Relaxed structures: Sn3S4Se2

The amount of I in Sn3S4Se2 was varied, by putting it in place of one Se atom in cells of 36 and 18 atoms. In each cell the atoms and the lattice relaxed.

Sn3S4Se2 (P-3m1), relaxed in PBE+D3(BJ) (VASP):
{"group": "P-3m1", "cell": {"a": 3.725, "c": 17.608}, "sites": [["S", "2d", "1/3", "2/3", 0.4205], ["S", "2d", "1/3", "2/3", 0.7452], ["Se", "2d", "1/3", "2/3", 0.0926], ["Sn", "1a", 0, 0, 0], ["Sn", "2c", 0, 0, 0.3377]]}

I substituting for Se in Sn3S4Se2 (P-3m1), 12.5% I, relaxed in PBE+D3(BJ) (VASP):
{"group": "P3m1", "cell": {"a": 7.474, "c": 17.951}, "sites": [["I", "1a", 0, 0, 0.8944], ["S", "1a", 0, 0, 0.2572], ["S", "1a", 0, 0, 0.5771], ["S", "1b", "1/3", "2/3", 0.4193], ["S", "1b", "1/3", "2/3", 0.7396], ["S", "3d", 0.002, 0.501, 0.576], ["S", "3d", 0.3329, 0.1664, 0.4199], ["S", "3d", 0.337, 0.1685, 0.7384], ["S", "3d", 0.5008, 0.0017, 0.2573], ["Se", "1b", "1/3", "2/3", 0.1023], ["Se", "3d", 0.0039, 0.5019, 0.9134], ["Se", "3d", 0.3324, 0.1662, 0.0944], ["Sn", "1c", "2/3", "1/3", 0.0021], ["Sn", "1c", "2/3", "1/3", 0.3396], ["Sn", "1c", "2/3", "1/3", 0.6552], ["Sn", "3d", 0.1666, 0.3331, 0.3386], ["Sn", "3d", 0.1669, 0.3338, 0.6578], ["Sn", "3d", 0.173, 0.346, 0.0085]]}

I substituting for Se in Sn3S4Se2 (P-3m1), 25% I, spin-polarized, relaxed in PBE+D3(BJ) (VASP):
18
Lattice="3.7524 0 0 -1.8762 3.2497 0 0 0 35.571" pbc="T T T"
Se 0 2.166 1.576
S 1.876 1.083 4.419
Sn 0 0 5.869
S 0 2.166 7.317
S 1.876 1.083 10.076
Sn 0 0 11.523
S 0 2.166 12.984
I 1.876 1.083 15.984
Sn 0 0 18.189
Se 0 2.166 19.786
S 1.876 1.083 22.516
Sn 0 0 23.978
S 0 2.166 25.426
S 1.876 1.083 28.168
Sn 0 0 29.615
S 0 2.166 31.066
Se 1.876 1.083 33.906
Sn 0 0 35.526
